Relaxed structures from a DFT study of interstitial F in GeSi (F-43m)

They can include metastable forms and reference structures, such as a clean host or a free molecule. Learned potentials proposed many of the starting structures, and made any amorphous part.

A periodic cell (FGe27Si27, charge -1), relaxed in r2SCAN:
55
Lattice="-8.3202 0 8.3202 0 8.3202 8.3202 -8.3202 8.3202 0" pbc="T T T"
Ge -5.549 5.54 0.031
Si -4.146 4.149 4.149
Si -6.925 6.925 4.147
Si -9.686 9.712 4.128
Ge -11.031 5.535 5.532
Ge -5.534 5.533 5.537
Ge -0.018 5.529 5.547
Ge -8.32 8.307 5.531
Ge -5.535 10.994 5.534
Ge -11.081 11.069 5.535
Si -6.922 4.15 6.927
Si -9.678 6.92 6.928
Si -4.144 6.924 6.929
Si -12.473 9.696 6.919
Si -6.924 9.661 6.931
Si -9.709 12.467 6.926
Ge -8.312 5.524 8.324
Ge -11.083 8.3 8.309
Ge -5.527 8.302 8.328
Ge -13.857 11.069 8.313
Ge -8.302 11.077 8.307
Ge -11.073 13.854 8.319
Si -9.704 4.118 9.691
Si -12.469 6.921 9.708
Si -6.913 6.912 9.697
Si -15.266 9.714 9.708
Si -9.689 9.691 9.7
Si -4.123 9.72 9.681
Si -12.464 12.465 9.685
Si -6.923 12.469 9.715
Si -9.698 15.272 9.699
Ge -11.074 5.526 11.078
Ge -13.863 8.307 11.071
Ge -8.3 8.296 11.091
Ge -16.595 11.129 11.121
Ge -11.081 11.075 11.089
Ge -5.532 11.068 11.083
Ge -13.84 13.843 11.061
Ge -8.317 13.857 11.075
Ge -11.096 16.632 11.092
Si -9.701 6.916 12.475
Si -12.461 9.661 12.465
Si -6.912 9.694 12.48
Si -15.185 12.503 12.53
Si -9.674 12.466 12.47
Si -12.465 15.226 12.479
Ge -11.067 8.304 13.865
Ge -8.307 11.067 13.863
F -13.836 13.766 13.864
Ge -13.852 16.626 13.86
Si -12.559 12.544 15.157
Si -15.245 15.239 15.246
Si -9.716 9.723 15.268
Ge -8.309 8.316 16.621
Ge -11.146 11.15 16.57

A periodic cell (FGe27Si27, charge +1), relaxed in r2SCAN:
55
Lattice="-8.3202 0 8.3202 0 8.3202 8.3202 -8.3202 8.3202 0" pbc="T T T"
Ge -2.858 2.855 0.042
Ge -5.533 5.519 0.04
Ge -0.395 0.364 0.389
Ge -2.744 0.04 2.749
Ge -5.572 2.77 2.808
Ge -8.306 5.524 2.811
Ge -2.81 5.566 2.809
Ge -5.582 8.318 2.804
Ge -0.041 2.86 2.863
Si -4.184 4.165 4.188
Si -6.952 6.938 4.193
Si -9.718 9.729 4.201
Ge -11.072 5.533 5.547
Ge -0.039 5.525 5.537
Ge -8.321 2.743 5.59
Ge -2.805 2.773 5.579
Ge -5.571 5.538 5.572
Ge -8.335 8.323 5.569
Ge -2.807 8.319 5.576
Ge -5.564 11.095 5.564
Si -9.717 6.936 6.947
Si -12.501 9.678 6.947
Si -6.947 9.713 6.949
Si -6.959 4.162 6.959
Si -4.19 6.938 6.951
Si -9.714 12.469 6.956
Ge -5.593 2.74 8.32
Ge -2.81 5.524 8.306
Ge -8.338 5.55 8.339
Ge -11.104 8.311 8.334
Ge -5.566 8.322 8.336
Ge -8.334 11.081 8.338
Si -9.738 4.202 9.739
Si -6.945 6.937 9.718
Si -12.503 6.957 9.724
Si -9.722 9.702 9.722
Si -4.196 9.726 9.72
Si -12.501 12.446 9.695
Si -6.95 12.468 9.719
Si -9.743 15.177 9.745
Si -15.283 9.81 9.847
Ge -5.544 5.536 11.072
Ge -8.334 8.312 11.103
Ge -11.106 11.084 11.103
Si -12.381 15.216 12.384
Si -9.725 6.958 12.501
Si -12.499 9.718 12.494
Si -6.946 9.678 12.501
Si -9.698 12.446 12.498
Si -15.243 12.512 12.503
Ge -13.719 16.613 13.719
Si -14.96 15.02 14.964
Si -12.499 12.507 15.245
Si -9.846 9.81 15.273
F -15.708 16.35 15.727

A periodic cell (FGe27Si27, atomic moments summing to 0.4 μB), relaxed in r2SCAN:
55
Lattice="-8.3202 0 8.3202 0 8.3202 8.3202 -8.3202 8.3202 0" pbc="T T T"
Ge -2.848 2.857 0.02
Ge -5.551 5.537 0.041
Ge -0.543 0.499 0.563
Ge -0.015 2.857 2.844
Ge -2.803 5.567 2.801
Ge -5.581 8.337 2.794
Si -4.178 4.16 4.18
Si -6.952 6.934 4.174
Si -9.708 9.714 4.153
Ge -11.108 11.07 5.549
Ge -5.566 5.541 5.563
Ge -0.04 5.539 5.552
Ge -8.338 8.32 5.555
Ge -2.792 8.334 5.586
Ge -5.565 11.101 5.566
Si -6.946 4.148 6.948
Si -9.713 6.93 6.939
Si -12.489 9.675 6.928
Si -6.945 9.705 6.945
Si -9.72 12.456 6.939
Si -4.174 6.928 6.953
Ge -8.331 5.541 8.331
Ge -11.098 8.31 8.329
Ge -5.557 8.316 8.335
Ge -13.881 11.054 8.312
Ge -8.33 11.083 8.334
Ge -11.123 13.818 8.312
Si -9.732 4.196 9.732
Si -6.939 6.928 9.714
Si -12.505 6.963 9.726
Si -9.72 9.706 9.723
Si -4.165 9.714 9.711
Si -12.502 12.444 9.691
Si -6.941 12.462 9.725
Si -9.729 15.145 9.722
Si -15.265 9.819 9.809
Ge -11.054 16.633 11.05
Ge -8.329 8.308 11.1
Ge -11.109 11.087 11.11
Ge -5.553 11.072 11.112
Ge -13.865 13.847 11.08
Ge -8.317 13.826 11.128
Si -12.4 15.213 12.395
Si -9.727 6.962 12.504
Si -12.5 9.715 12.504
Si -6.931 9.674 12.494
Si -9.694 12.445 12.508
Si -15.253 12.522 12.511
Ge -13.741 16.592 13.74
Ge -8.317 11.049 13.894
Ge -11.082 13.85 13.868
Si -15.026 15.082 15.027
Si -9.812 9.81 15.279
Si -12.511 12.519 15.256
F -15.761 16.397 15.774

A periodic cell (FGe27Si27, charge +1), relaxed in r2SCAN:
55
Lattice="-8.3202 0 8.3202 0 8.3202 8.3202 -8.3202 8.3202 0" pbc="T T T"
Ge -2.75 0.064 2.748
Ge -5.533 2.818 2.744
Ge -5.532 8.307 2.786
Ge -8.322 5.477 2.878
Si -4.145 4.186 4.151
Si -6.942 6.947 4.174
Si -9.677 9.735 4.166
Ge -5.424 0.049 5.423
Ge -8.287 2.794 5.519
Ge -2.741 2.814 5.539
Ge -5.532 5.559 5.541
Ge -11.088 5.558 5.558
Ge -8.312 8.338 5.555
Ge -2.764 8.309 5.553
Si -6.926 4.186 6.926
Si -9.698 6.954 6.931
Si -12.437 9.731 6.909
Si -6.937 9.737 6.941
Si -4.165 6.948 6.953
Si -9.702 12.518 6.96
Ge -7.93 0.419 7.945
Ge -11.091 2.823 8.321
Ge -5.541 2.768 8.284
Ge -2.906 5.442 8.332
Ge -13.876 5.599 8.328
Ge -8.309 5.566 8.313
Ge -11.08 8.337 8.314
Ge -5.551 8.339 8.317
Ge -8.324 11.115 8.329
F -8.879 15.512 8.734
Si -9.697 4.198 9.702
Si -12.462 6.961 9.702
Si -6.927 6.954 9.702
Si -9.703 9.724 9.707
Si -4.16 9.742 9.676
Si -12.551 12.415 9.74
Si -6.951 12.522 9.701
Si -15.199 9.774 9.77
Si -9.963 14.952 9.944
Ge -8.324 2.821 11.104
Ge -11.083 5.571 11.092
Ge -5.564 5.552 11.094
Ge -8.309 8.338 11.084
Ge -11.101 11.073 11.107
Si -6.908 9.738 12.438
Si -12.418 15.248 12.415
Si -9.694 6.962 12.471
Si -12.488 9.715 12.507
Si -9.73 12.445 12.525
Si -15.262 12.521 12.512
Ge -8.326 5.603 13.891
Ge -13.873 11.115 13.879
Si -15.102 15.317 15.111
Si -9.741 9.798 15.192
Si -12.498 12.521 15.259

A periodic cell (FGe27Si27, charge +1), relaxed in r2SCAN:
55
Lattice="-8.3202 0 8.3202 0 8.3202 8.3202 -8.3202 8.3202 0" pbc="T T T"
Ge -8.293 8.318 0.029
Ge -8.288 5.574 2.743
Ge -2.776 0.013 2.779
Ge -5.54 2.774 2.773
Ge -0.102 2.876 2.805
Ge -2.767 5.548 2.8
Ge -5.923 8.74 3.163
Si -4.183 4.18 4.162
Si -9.752 9.746 4.177
Si -7.01 6.946 4.255
Ge -8.302 2.784 5.545
Ge -13.86 8.322 5.547
Ge -5.582 11.082 5.528
Ge -2.806 2.801 5.574
Ge -5.537 5.57 5.567
Ge -0.008 5.563 5.57
Ge -2.754 8.314 5.579
Ge -8.378 8.362 5.587
Si -6.929 4.176 6.94
Si -9.704 6.921 6.91
Si -4.157 6.952 6.956
Si -12.507 9.719 6.95
Si -6.942 9.718 6.955
Si -9.714 12.497 6.951
Ge -8.315 5.562 8.32
Ge -11.041 8.34 8.266
Ge -5.549 8.331 8.33
Ge -8.321 11.112 8.335
Ge -11.088 13.883 8.337
Ge -13.87 11.118 8.351
Si -12.25 6.65 9.389
Si -9.741 4.204 9.684
Si -6.936 6.95 9.711
Si -9.693 9.708 9.713
Si -4.156 9.718 9.708
Si -15.381 9.861 9.723
Si -12.481 12.509 9.72
Si -6.899 12.488 9.697
Si -9.704 15.279 9.718
F -13.518 7.569 10.062
Ge -5.551 5.564 11.099
Ge -8.31 8.33 11.103
Ge -11.076 11.114 11.07
Si -9.699 6.955 12.483
Si -6.921 9.718 12.485
Si -12.409 9.757 12.527
Si -15.268 12.518 12.486
Si -9.664 12.492 12.451
Si -12.475 15.265 12.479
Ge -11.076 13.852 13.823
Si -12.439 12.398 15.155
Si -9.668 9.716 15.264
Si -15.226 15.259 15.261
Ge -13.849 13.721 16.49
Ge -11.083 11.078 16.633

A periodic cell (FGe27Si27, charge -1), relaxed in r2SCAN:
55
Lattice="-8.3202 0 8.3202 0 8.3202 8.3202 -8.3202 8.3202 0" pbc="T T T"
Si -4.143 4.09 4.11
Si -6.906 6.875 4.121
Si -9.688 9.661 4.129
Ge -5.552 5.405 5.49
Ge -8.307 8.269 5.507
Ge -11.064 11.053 5.509
F -5.431 8.153 5.614
Si -4.333 7.071 6.712
Si -6.932 4.089 6.899
Si -9.701 6.902 6.884
Si -12.468 9.681 6.892
Si -6.938 9.687 6.912
Si -9.747 12.51 6.906
Ge -2.896 5.642 8.146
Ge -8.344 11.091 8.248
Ge -8.301 5.514 8.275
Ge -11.079 8.285 8.276
Ge -13.853 11.052 8.297
Ge -8.313 16.598 8.291
Ge -5.557 8.314 8.356
Si -12.454 12.506 9.615
Si -9.742 15.191 9.617
Si -9.686 4.13 9.671
Si -12.467 6.902 9.656
Si -6.93 6.908 9.691
Si -15.232 9.658 9.672
Si -9.707 9.709 9.651
Si -4.141 9.686 9.69
Si -6.95 12.457 9.656
Ge -13.841 8.274 11.05
Ge -8.325 8.301 11.035
Ge -11.108 11.092 11.018
Ge -5.548 11.065 11.037
Ge -13.858 13.821 11.05
Ge -8.321 13.862 11.034
Ge -11.069 16.598 11.048
Ge -11.082 5.51 11.059
Ge -16.621 11.046 11.059
Si -9.668 6.904 12.428
Si -12.441 9.685 12.425
Si -6.929 9.681 12.432
Si -15.231 12.442 12.449
Si -9.699 12.459 12.407
Si -12.471 15.223 12.433
Ge -11.007 8.303 13.804
Ge -5.538 8.289 13.822
Ge -13.852 11.051 13.827
Ge -8.325 11.065 13.812
Ge -16.627 13.822 13.825
Ge -11.082 13.824 13.818
Si -9.673 9.682 15.217
Si -12.473 12.448 15.205
Si -15.245 15.226 15.212
Ge -11.079 11.059 16.599
Ge -13.857 13.825 16.598

A periodic cell (FGe64Si64, charge -1), relaxed in r2SCAN:
129
Lattice="-11.0936 0 11.0936 0 11.0936 11.0936 -11.0936 11.0936 0" pbc="T T T"
Ge -8.316 8.316 0.004
Ge -11.091 11.09 0.003
Ge -2.775 5.55 2.781
Ge -11.089 8.317 2.776
Ge -8.31 11.083 2.783
Ge -11.09 13.859 2.776
Si -4.154 4.126 4.149
Si -6.929 6.91 4.164
Si -9.704 9.695 4.168
Si -12.477 12.47 4.163
Ge -5.565 5.454 5.529
Ge -11.089 11.088 5.548
Ge -13.853 13.864 5.548
Ge -8.321 13.862 5.545
Ge -11.094 16.628 5.549
Ge -8.322 8.316 5.555
Ge -5.541 11.092 5.553
F -5.417 8.172 5.679
Si -4.321 7.092 6.773
Si -6.944 4.125 6.939
Si -9.71 6.933 6.932
Si -12.481 9.703 6.933
Si -15.257 12.485 6.93
Si -9.727 12.499 6.938
Si -6.937 9.711 6.964
Si -12.521 15.293 6.951
Ge -2.876 5.653 8.219
Ge -11.092 2.771 8.325
Ge -8.312 5.55 8.318
Ge -11.094 8.318 8.323
Ge -13.872 11.095 8.314
Ge -8.336 11.112 8.309
Ge -2.777 11.084 8.317
Ge -16.639 13.863 8.335
Ge -11.12 13.892 8.308
Ge -5.547 13.863 8.322
Ge -11.092 19.412 8.334
Ge -5.565 8.34 8.408
Si -9.699 4.16 9.707
Si -12.479 6.931 9.706
Si -6.944 6.931 9.74
Si -15.251 9.703 9.705
Si -9.711 9.722 9.7
Si -4.157 9.718 9.741
Si -18.023 12.47 9.711
Si -12.489 12.491 9.698
Si -6.948 12.485 9.704
Si -15.237 15.293 9.666
Si -9.718 15.26 9.7
Si -12.517 18.011 9.67
Ge -13.862 2.772 11.095
Ge -11.093 5.543 11.094
Ge -13.862 8.318 11.093
Ge -8.337 8.327 11.095
Ge -16.638 11.087 11.098
Ge -11.101 11.102 11.085
Ge -5.554 11.109 11.098
Ge -19.412 13.86 11.097
Ge -13.879 13.893 11.068
Ge -8.326 13.877 11.088
Ge -16.639 16.628 11.094
Ge -5.544 16.635 11.094
Ge -11.118 16.651 11.07
Ge -13.854 19.412 11.096
Si -12.48 4.159 12.488
Si -15.254 6.934 12.476
Si -9.71 6.938 12.477
Si -18.017 9.695 12.482
Si -12.485 9.722 12.475
Si -6.941 9.713 12.476
Si -20.793 12.47 12.487
Si -15.249 12.499 12.459
Si -9.713 12.488 12.474
Si -4.164 12.482 12.477
Si -18.025 15.249 12.483
Si -12.487 15.26 12.47
Si -6.947 15.26 12.479
Si -15.259 18.032 12.474
Si -9.725 18.021 12.462
Si -12.475 20.795 12.486
Ge -8.325 5.546 13.864
Ge -16.632 8.315 13.866
Ge -11.092 8.326 13.851
Ge -5.553 8.325 13.862
Ge -13.878 11.112 13.85
Ge -8.326 11.101 13.862
Ge -2.776 11.093 13.863
Ge -16.642 13.862 13.866
Ge -11.098 13.878 13.861
Ge -5.551 13.865 13.852
Ge -13.874 16.644 13.861
Ge -8.332 16.658 13.855
Si -12.448 6.931 15.244
Si -15.223 9.712 15.248
Si -9.712 9.713 15.246
Si -12.482 12.485 15.238
Si -6.939 12.486 15.248
Si -9.707 15.261 15.24
Si -18.017 12.477 15.263
Si -20.798 15.249 15.256
Si -15.253 15.252 15.251
Si -18.031 18.029 15.25
Si -12.48 18.021 15.252
Si -15.258 20.801 15.252
Ge -13.781 8.341 16.622
Ge -8.326 8.324 16.635
Ge -11.09 11.109 16.634
Ge -5.552 11.099 16.637
Ge -13.865 13.865 16.638
Ge -8.336 13.864 16.637
Ge -16.645 16.637 16.637
Ge -11.093 16.635 16.642
Ge -13.869 19.41 16.637
Si -12.446 9.717 18.03
Si -15.254 12.482 18.025
Si -9.709 12.481 18.024
Si -12.479 15.248 18.025
Si -18.029 15.251 18.028
Si -20.807 18.031 18.023
Si -15.254 18.022 18.025
Si -18.029 20.8 18.024
Ge -8.324 11.092 19.414
Ge -19.419 16.644 19.408
Ge -13.866 16.635 19.413
Ge -16.641 19.41 19.411
Si -12.482 12.472 20.799
Si -15.254 15.249 20.8
Si -18.026 18.022 20.8
Si -20.795 20.794 20.807

A periodic cell (FGe64Si64, charge +1), relaxed in r2SCAN:
129
Lattice="-11.0936 0 11.0936 0 11.0936 11.0936 -11.0936 11.0936 0" pbc="T T T"
Ge -2.856 2.872 0.033
Ge -8.268 8.271 0.009
Ge -0.394 0.378 0.394
Ge -2.781 0.037 2.782
Ge -5.557 2.791 2.784
Ge -8.315 5.548 2.781
Ge -2.791 5.584 2.792
Ge -11.07 8.305 2.79
Ge -5.559 8.338 2.78
Ge -8.335 11.095 2.783
Ge -0.032 2.875 2.859
Si -4.165 4.174 4.167
Si -6.937 6.942 4.165
Si -9.709 9.711 4.175
Si -12.481 12.5 4.184
Ge -5.478 0.021 5.48
Ge -13.846 8.324 5.535
Ge -8.321 2.77 5.555
Ge -2.781 2.791 5.559
Ge -11.085 5.534 5.552
Ge -5.553 5.555 5.554
Ge -8.324 8.32 5.556
Ge -2.78 8.337 5.559
Ge -11.091 11.105 5.556
Ge -5.553 11.099 5.551
Si -6.936 4.159 6.938
Si -9.706 6.928 6.938
Si -4.164 6.942 6.938
Si -12.472 9.709 6.933
Si -6.936 9.71 6.937
Si -15.249 12.485 6.938
Si -9.701 12.492 6.934
Si -12.475 15.265 6.936
Ge -11.076 2.749 8.339
Ge -5.555 2.77 8.325
Ge -13.843 5.544 8.309
Ge -8.325 5.539 8.325
Ge -2.78 5.549 8.317
Ge -16.6 8.312 8.296
Ge -11.085 8.325 8.319
Ge -5.555 8.32 8.324
Ge -0.01 8.275 8.271
Ge -13.857 11.099 8.314
Ge -8.317 11.103 8.319
Ge -2.784 11.095 8.333
Ge -11.09 13.875 8.317
Si -9.716 4.161 9.716
Si -12.476 6.941 9.702
Si -6.937 6.928 9.707
Si -15.24 9.708 9.696
Si -9.7 9.713 9.702
Si -4.173 9.712 9.709
Si -18.028 12.446 9.692
Si -12.472 12.483 9.701
Si -6.933 12.492 9.702
Si -15.252 15.247 9.704
Si -9.696 15.255 9.698
Si -12.472 18.015 9.706
Ge -8.34 2.748 11.076
Ge -5.552 5.534 11.086
Ge -16.642 5.569 11.101
Ge -11.095 5.561 11.096
Ge -13.859 8.329 11.09
Ge -8.317 8.324 11.086
Ge -2.79 8.305 11.071
Ge -16.629 11.088 11.084
Ge -11.085 11.098 11.087
Ge -5.553 11.105 11.092
Ge -13.862 13.863 11.087
Ge -8.316 13.874 11.092
Ge -11.087 16.631 11.088
Si -12.497 4.209 12.498
Si -9.701 6.942 12.476
Si -15.259 6.962 12.482
Si -18.03 9.725 12.473
Si -12.472 9.714 12.473
Si -6.931 9.709 12.472
Si -15.246 12.474 12.473
Si -9.7 12.482 12.473
Si -4.183 12.5 12.483
Si -18.03 15.227 12.465
Si -12.472 15.244 12.473
Si -6.933 15.264 12.476
Si -15.253 18.009 12.474
Si -9.704 18.014 12.474
Si -12.535 20.736 12.536
Si -20.815 12.597 12.609
Ge -8.309 5.545 13.844
Ge -5.535 8.323 13.846
Ge -11.088 8.33 13.861
Ge -13.863 11.09 13.862
Ge -8.312 11.099 13.858
Ge -16.634 13.858 13.858
Ge -11.086 13.863 13.863
Ge -13.857 16.63 13.857
Si -9.694 9.709 15.241
Si -12.473 12.474 15.245
Si -6.935 12.484 15.25
Si -15.246 15.246 15.245
Si -18.007 18.015 15.224
Si -15.223 20.792 15.223
Si -12.48 6.962 15.26
Si -15.256 9.719 15.257
Si -18.027 12.486 15.251
Si -9.702 15.247 15.253
Si -20.783 15.308 15.287
Si -12.473 18.009 15.253
Ge -11.1 5.57 16.645
Ge -8.296 8.313 16.601
Ge -11.084 11.09 16.629
Ge -19.411 13.877 16.638
Ge -13.859 13.858 16.633
Ge -16.627 16.639 16.627
Si -17.9 20.764 17.901
Si -12.473 9.726 18.028
Si -9.691 12.447 18.027
Si -15.252 12.485 18.025
Si -12.465 15.227 18.029
Si -18.015 15.256 18.016
Si -20.773 18.018 17.996
Si -15.223 18.015 18.006
Ge -19.248 22.145 19.248
Ge -16.637 13.876 19.411
Ge -19.403 16.638 19.403
Si -20.495 20.562 20.497
Si -12.607 12.594 20.813
Si -15.285 15.306 20.784
Si -17.993 18.015 20.772
F -21.258 21.869 21.279

A periodic cell (FGe64Si64, atomic moments summing to 0.4 μB), relaxed in r2SCAN:
129
Lattice="-11.0936 0 11.0936 0 11.0936 11.0936 -11.0936 11.0936 0" pbc="T T T"
Ge -0.559 0.545 0.559
Ge -5.548 2.787 2.774
Ge -8.319 5.548 2.777
Ge -11.08 8.311 2.78
Ge -8.327 11.099 2.773
Si -4.16 4.178 4.158
Si -6.934 6.944 4.157
Si -9.707 9.713 4.163
Si -12.485 12.492 4.16
Ge -5.509 0.013 5.508
Ge -2.775 2.789 5.546
Ge -11.092 5.54 5.55
Ge -5.549 5.559 5.547
Ge -13.855 8.319 5.536
Ge -8.319 8.327 5.549
Ge -11.094 11.107 5.543
Ge -8.316 2.771 5.553
Si -6.935 4.167 6.933
Si -9.709 6.938 6.929
Si -4.159 6.943 6.932
Si -12.476 9.713 6.922
Si -6.931 9.719 6.931
Si -15.249 12.487 6.926
Si -9.702 12.492 6.925
Si -12.475 15.269 6.926
Ge -11.079 2.755 8.333
Ge -5.554 2.771 8.315
Ge -13.851 5.541 8.313
Ge -2.778 5.549 8.316
Ge -8.325 5.553 8.318
Ge -16.605 8.306 8.3
Ge -11.091 8.331 8.313
Ge -5.55 8.326 8.317
Ge -13.861 11.099 8.31
Ge -8.317 11.108 8.314
Ge -2.774 11.099 8.327
Ge -11.09 13.879 8.309
Si -9.71 4.167 9.707
Si -12.473 6.937 9.698
Si -6.934 6.936 9.704
Si -15.241 9.705 9.695
Si -9.7 9.715 9.698
Si -4.166 9.714 9.705
Si -18.027 12.456 9.692
Si -12.472 12.486 9.696
Si -6.926 12.491 9.7
Si -15.259 15.252 9.701
Si -9.697 15.256 9.697
Si -12.473 18.021 9.702
Ge -8.334 2.756 11.078
Ge -13.943 2.86 11.097
Ge -5.552 5.542 11.089
Ge -16.64 5.57 11.096
Ge -11.096 5.556 11.096
Ge -19.368 8.277 11.09
Ge -13.858 8.324 11.088
Ge -8.316 8.33 11.088
Ge -2.781 8.314 11.079
Ge -16.628 11.092 11.081
Ge -11.086 11.102 11.086
Ge -5.544 11.108 11.094
Ge -13.864 13.868 11.082
Ge -8.309 13.877 11.089
Ge -11.088 16.635 11.086
Si -12.489 4.179 12.488
Si -9.699 6.937 12.473
Si -15.257 6.956 12.481
Si -18.028 9.721 12.467
Si -12.471 9.712 12.472
Si -6.924 9.712 12.473
Si -15.248 12.481 12.472
Si -9.697 12.486 12.472
Si -4.159 12.492 12.484
Si -18.032 15.236 12.459
Si -12.475 15.249 12.473
Si -6.927 15.268 12.476
Si -15.251 18.017 12.468
Si -9.702 18.021 12.471
Si -12.538 20.752 12.538
Si -20.797 12.584 12.588
Ge -11.098 2.86 13.943
Ge -8.313 5.542 13.851
Ge -13.87 5.574 13.87
Ge -16.645 8.342 13.869
Ge -11.087 8.324 13.859
Ge -5.537 8.32 13.854
Ge -13.86 11.097 13.86
Ge -8.31 11.099 13.86
Ge -16.639 13.867 13.855
Ge -11.084 13.868 13.862
Ge -13.861 16.637 13.858
Ge -13.895 22.184 13.895
Si -9.694 9.706 15.242
Si -18.026 12.485 15.244
Si -12.472 12.481 15.247
Si -6.928 12.487 15.249
Si -15.245 15.245 15.244
Si -18.008 18.011 15.225
Si -12.471 18.016 15.249
Si -12.481 6.957 15.258
Si -15.256 9.728 15.255
Si -20.785 15.306 15.29
Si -9.702 15.251 15.258
Si -15.258 20.789 15.258
Ge -11.094 5.571 16.64
Ge -13.87 8.342 16.645
Ge -8.299 8.305 16.606
Ge -16.642 11.113 16.641
Ge -11.082 11.092 16.628
Ge -19.408 13.876 16.632
Ge -13.856 13.866 16.638
Ge -16.628 16.635 16.629
Si -17.928 20.763 17.929
Si -12.468 9.722 18.028
Si -15.245 12.484 18.026
Si -9.693 12.455 18.027
Si -18.014 15.247 18.014
Si -12.461 15.235 18.032
Si -20.779 18.012 17.998
Si -15.224 18.011 18.009
Ge -19.272 22.153 19.272
Ge -11.092 8.277 19.368
Ge -16.632 13.877 19.408
Ge -19.399 16.635 19.4
Si -20.54 20.606 20.539
Si -12.588 12.584 20.796
Si -15.29 15.306 20.785
Si -17.997 18.011 20.78
F -21.328 21.82 21.336

A periodic cell (FGe64Si64, charge +1), relaxed in r2SCAN:
129
Lattice="-11.0936 0 11.0936 0 11.0936 11.0936 -11.0936 11.0936 0" pbc="T T T"
Ge -2.785 0.029 2.781
Ge -5.539 2.783 2.756
Ge -8.317 5.559 2.758
Ge -8.309 11.06 2.778
Ge -11.104 8.217 2.889
Si -4.152 4.162 4.15
Si -6.928 6.934 4.155
Si -9.72 9.701 4.176
Si -12.46 12.478 4.169
Ge -2.76 2.781 5.539
Ge -5.537 5.545 5.538
Ge -8.317 8.308 5.546
Ge -2.771 8.316 5.544
Ge -11.09 11.089 5.564
Ge -5.55 11.079 5.557
Ge -8.327 13.863 5.555
Si -6.922 4.158 6.919
Si -9.71 6.923 6.927
Si -4.155 6.933 6.931
Si -12.48 9.697 6.936
Si -6.94 9.698 6.941
Si -15.234 12.476 6.913
Si -9.708 12.483 6.946
Si -12.472 15.26 6.934
Ge -8.201 0.035 8.199
Ge -11.067 2.811 8.264
Ge -5.516 2.78 8.296
Ge -8.306 5.547 8.303
Ge -2.761 5.557 8.319
Ge -11.09 8.308 8.316
Ge -5.545 8.309 8.319
Ge -13.863 11.088 8.313
Ge -8.324 11.085 8.324
Ge -2.768 11.064 8.32
Ge -11.098 13.867 8.327
Ge -5.554 13.865 8.327
Ge -8.327 16.643 8.328
Si -9.697 4.173 9.692
Si -12.48 6.928 9.698
Si -6.932 6.925 9.706
Si -15.247 9.703 9.698
Si -9.708 9.698 9.705
Si -4.173 9.699 9.724
Si -17.987 12.489 9.684
Si -12.48 12.473 9.706
Si -6.946 12.484 9.707
Si -15.239 15.252 9.699
Si -9.711 15.256 9.709
Si -12.483 18.035 9.734
Ge -10.706 0.388 10.712
Ge -13.867 2.795 11.1
Ge -8.285 2.792 11.064
Ge -11.087 5.547 11.083
Ge -16.642 5.559 11.089
Ge -19.42 8.347 11.101
Ge -13.862 8.315 11.085
Ge -8.32 8.309 11.088
Ge -16.627 11.091 11.084
Ge -11.093 11.084 11.09
Ge -5.565 11.089 11.089
Ge -13.868 13.855 11.091
Ge -8.328 13.868 11.097
Ge -16.675 16.587 11.077
Ge -11.102 16.631 11.101
Ge -14.012 19.282 11.112
F -11.674 21.05 11.53
Si -12.476 4.179 12.476
Si -15.25 6.939 12.475
Si -9.704 6.927 12.476
Si -18.006 9.706 12.475
Si -12.479 9.701 12.475
Si -6.94 9.697 12.477
Si -20.733 12.544 12.529
Si -15.252 12.474 12.481
Si -9.709 12.474 12.476
Si -4.168 12.48 12.454
Si -18.026 15.235 12.486
Si -12.485 15.239 12.482
Si -6.933 15.263 12.467
Si -15.347 17.926 12.515
Si -9.729 18.036 12.476
Si -12.751 20.474 12.732
Ge -11.105 2.794 13.873
Ge -13.864 5.557 13.867
Ge -16.629 8.318 13.871
Ge -11.089 8.315 13.859
Ge -5.574 8.299 13.873
Ge -13.864 11.085 13.863
Ge -8.317 11.088 13.86
Ge -16.65 13.841 13.871
Ge -11.092 13.857 13.865
Ge -19.416 16.626 13.86
Ge -13.883 16.596 13.881
Si -9.701 9.703 15.245
Si -12.482 12.476 15.25
Si -6.916 12.478 15.229
Si -9.701 15.256 15.233
Si -15.246 20.773 15.24
Si -12.473 6.939 15.252
Si -15.25 9.71 15.257
Si -18.037 12.469 15.269
Si -15.269 15.222 15.268
Si -20.798 15.261 15.264
Si -12.51 17.948 15.32
Si -18.045 18.01 15.263
Ge -11.092 5.557 16.647
Ge -8.327 8.312 16.64
Ge -11.085 11.092 16.625
Ge -5.511 11.094 16.6
Ge -13.873 13.841 16.648
Ge -8.299 13.875 16.605
Ge -16.648 16.625 16.643
Ge -11.083 16.602 16.654
Ge -13.873 19.395 16.658
Si -12.471 9.71 18.01
Si -15.263 12.47 18.045
Si -9.686 12.493 17.983
Si -12.488 15.25 18.007
Si -18.036 15.254 18.035
Si -20.808 18.039 18.046
Si -15.264 18.012 18.034
Si -17.964 20.782 17.959
Ge -11.102 8.349 19.429
Ge -13.861 16.629 19.406
Ge -16.638 19.407 19.414
Si -12.509 12.563 20.722
Si -20.651 20.834 20.656
Si -15.26 15.262 20.795
Si -18.041 18.039 20.803
